Relaxed structures: Ge3Si2C3

In Ge3Si2C3, every Si atom was replaced by Sn or Pb. Each began in the structure of Ge3Si2C3, and the atoms and the lattice relaxed within its symmetry.

Ge3Si2C3 (P3m1), relaxed in PBE (GPAW):
{"group": "P3m1", "cell": {"a": 3.382, "c": 11.359}, "sites": [["C", "1a", 0, 0, 0.0957], ["C", "1b", "1/3", "2/3", 0.6651], ["C", "1c", "2/3", "1/3", 0.33], ["Ge", "1a", 0, 0, 0.3876], ["Ge", "1a", 0, 0, 0.6075], ["Ge", "1c", "2/3", "1/3", 0.1524], ["Si", "1a", 0, 0, 0.9284], ["Si", "1b", "1/3", "2/3", 0.8334]]}

Ge3Sn2C3 (P3m1), relaxed in PBE (GPAW):
{"group": "P3m1", "cell": {"a": 3.266, "c": 14.707}, "sites": [["C", "1a", 0, 0, 0.1574], ["C", "1b", "1/3", "2/3", 0.6008], ["C", "1c", "2/3", "1/3", 0.3399], ["Ge", "1a", 0, 0, 0.3852], ["Ge", "1a", 0, 0, 0.5562], ["Ge", "1c", "2/3", "1/3", 0.2017], ["Sn", "1a", 0, 0, 0.005], ["Sn", "1b", "1/3", "2/3", 0.7539]]}
